Nb4VMo3Cr16 (P-43m)

This crystal was derived from NbCr2 (Fd-3m) by making a 1 + 1 superlattice of Nb and V (001) planes, then replacing 75% of the V by Mo in an ordered pattern.

How was it computed?
We optimised the atoms and lattice with plane-wave r2SCAN in VASP, keeping the symmetry. For comparison we relaxed it with PBEsol (VASP) and the machine-learned potential PET-OMat-S.

Computing times, on virtual CPUs of a shared Intel Xeon server
Method | k-points | One run
r2SCAN (VASP) | 5×5×5 | 3.3 min on 6 CPUs
PBEsol (VASP) | 5×5×5 | 2.5 min on 6 CPUs
MS-PBEl (VASP) | 5×5×5 | 9.7 min on 2 CPUs
PET-OMat-S | n/a | under 1 s on 1 CPU
One run is the wall time to compute the 24-atom cell from scratch, at fixed geometry with those k-points, plus any analysis of its bands, orbitals and charges, which differs between methods.

The properties listed below are for a state with no moment on Cr. The density of states is a broadened average over interpolated bands, and can be 20% or more from the value at the Fermi level itself. A review of the runs doubts the formation energy from r2SCAN (VASP) and MS-PBEl (VASP), as the reference from which the result counts may be unsound.

Where are the atoms?
Cubic, P-43m (No. 215), with a = 6.816 Å
Cr 12i (0.124, 0.124, 0.627), 4e (0.375, 0.375, 0.625)
Mo 3c (0, 1/2, 1/2)
V 1a (0, 0, 0)
Nb 4e (0.249, 0.249, 0.249)

What is known of its stability?
At 0 K, PET-OMat-S finds no imaginary vibration at the zone centre. In r2SCAN it is unstable against its elements.

What does the calculation predict?
Formation energy (eV/atom): r2SCAN gives 0.231, PBEsol gives 0.036, PET-OMat-S gives 0.038
Volume per atom (Å³): r2SCAN gives 13.19, PBEsol gives 13.02, PET-OMat-S gives 13.48
Bulk modulus (GPa): PET-OMat-S gives 214
Density of states within 0.4 eV of E_F (states/eV per atom): r2SCAN gives 1.19, PBEsol gives 1.27

It has no band gap in r2SCAN, and the states at the Fermi level are mainly Cr d.